Relaxed structures: Pb2SnTiO6

Hydrostatic pressure was applied to Pb2SnTiO6. The atoms and the lattice relaxed at each pressure.

Pb2SnTiO6 (P4/mmm), at 3 GPa, relaxed in PBEsol (VASP):
{"group": "P4/mmm", "cell": {"a": 5.615, "c": 3.993}, "sites": [["O", "1a", 0, 0, 0], ["O", "1c", 0.5, 0.5, 0], ["O", "4k", 0.2436, 0.2436, 0.5], ["Pb", "2f", 0, 0.5, 0], ["Sn", "1d", 0.5, 0.5, 0.5], ["Ti", "1b", 0, 0, 0.5]]}

Pb2SnTiO6 (P4/mmm), at 6 GPa, relaxed in PBEsol (VASP):
{"group": "P4/mmm", "cell": {"a": 5.587, "c": 3.971}, "sites": [["O", "1a", 0, 0, 0], ["O", "1c", 0.5, 0.5, 0], ["O", "4k", 0.2436, 0.2436, 0.5], ["Pb", "2f", 0, 0.5, 0], ["Sn", "1d", 0.5, 0.5, 0.5], ["Ti", "1b", 0, 0, 0.5]]}

Pb2SnTiO6 (P4/mmm), at 9 GPa, relaxed in PBEsol (VASP):
{"group": "P4/mmm", "cell": {"a": 5.561, "c": 3.952}, "sites": [["O", "1a", 0, 0, 0], ["O", "1c", 0.5, 0.5, 0], ["O", "4k", 0.2436, 0.2436, 0.5], ["Pb", "2f", 0, 0.5, 0], ["Sn", "1d", 0.5, 0.5, 0.5], ["Ti", "1b", 0, 0, 0.5]]}

Pb2SnTiO6 (P4/mmm), at 12 GPa, relaxed in PBEsol (VASP):
{"group": "P4/mmm", "cell": {"a": 5.536, "c": 3.933}, "sites": [["O", "1a", 0, 0, 0], ["O", "1c", 0.5, 0.5, 0], ["O", "4k", 0.2436, 0.2436, 0.5], ["Pb", "2f", 0, 0.5, 0], ["Sn", "1d", 0.5, 0.5, 0.5], ["Ti", "1b", 0, 0, 0.5]]}
